Relaxed structures: MgCd3HgTe5

In MgCd3HgTe5, every Te atom was replaced by S or Se. Each began in the structure of MgCd3HgTe5, and the atoms and the lattice relaxed within its symmetry.

MgCd3HgTe5 (R3m), relaxed in PBEsol (our DFT code):
{"group": "R3m", "cell": {"a": 4.59, "c": 56.022}, "sites": [["Cd", "3a", 0, 0, 0.0004], ["Cd", "3a", 0, 0, 0.1999], ["Cd", "3a", 0, 0, 0.7996], ["Hg", "3a", 0, 0, 0.6001], ["Mg", "3a", 0, 0, 0.4003], ["Te", "3a", 0, 0, 0.1497], ["Te", "3a", 0, 0, 0.3505], ["Te", "3a", 0, 0, 0.5498], ["Te", "3a", 0, 0, 0.7493], ["Te", "3a", 0, 0, 0.9503]]}

MgCd3HgTe5 (R3m), relaxed in LDA (CP2K):
{"group": "R3m", "cell": {"a": 4.566, "c": 55.722}, "sites": [["Cd", "3a", 0, 0, 0.2002], ["Cd", "3a", 0, 0, 0.8001], ["Cd", "3a", 0, 0, 0.9997], ["Hg", "3a", 0, 0, 0.4], ["Mg", "3a", 0, 0, 0.5996], ["Te", "3a", 0, 0, 0.0498], ["Te", "3a", 0, 0, 0.2505], ["Te", "3a", 0, 0, 0.4503], ["Te", "3a", 0, 0, 0.6496], ["Te", "3a", 0, 0, 0.8503]]}

MgCd3HgS5 (R3m), relaxed in r2SCAN (our DFT code):
{"group": "R3m", "cell": {"a": 4.135, "c": 50.589}, "sites": [["Cd", "3a", 0, 0, 0.2016], ["Cd", "3a", 0, 0, 0.8007], ["Cd", "3a", 0, 0, 0.9984], ["Hg", "3a", 0, 0, 0.3999], ["Mg", "3a", 0, 0, 0.5995], ["S", "3a", 0, 0, 0.0486], ["S", "3a", 0, 0, 0.252], ["S", "3a", 0, 0, 0.4505], ["S", "3a", 0, 0, 0.6479], ["S", "3a", 0, 0, 0.851]]}

MgCd3HgSe5 (R3m), relaxed in PBEsol (our DFT code):
{"group": "R3m", "cell": {"a": 4.294, "c": 52.379}, "sites": [["Cd", "3a", 0, 0, 0.0013], ["Cd", "3a", 0, 0, 0.1995], ["Cd", "3a", 0, 0, 0.7988], ["Hg", "3a", 0, 0, 0.6002], ["Mg", "3a", 0, 0, 0.4006], ["Se", "3a", 0, 0, 0.1491], ["Se", "3a", 0, 0, 0.3515], ["Se", "3a", 0, 0, 0.5496], ["Se", "3a", 0, 0, 0.7485], ["Se", "3a", 0, 0, 0.951]]}

MgCd3HgSe5 (R3m), relaxed in LDA (CP2K):
{"group": "R3m", "cell": {"a": 4.267, "c": 52.018}, "sites": [["Cd", "3a", 0, 0, 0.0011], ["Cd", "3a", 0, 0, 0.1996], ["Cd", "3a", 0, 0, 0.799], ["Hg", "3a", 0, 0, 0.6002], ["Mg", "3a", 0, 0, 0.4006], ["Se", "3a", 0, 0, 0.1492], ["Se", "3a", 0, 0, 0.3512], ["Se", "3a", 0, 0, 0.5496], ["Se", "3a", 0, 0, 0.7486], ["Se", "3a", 0, 0, 0.9508]]}
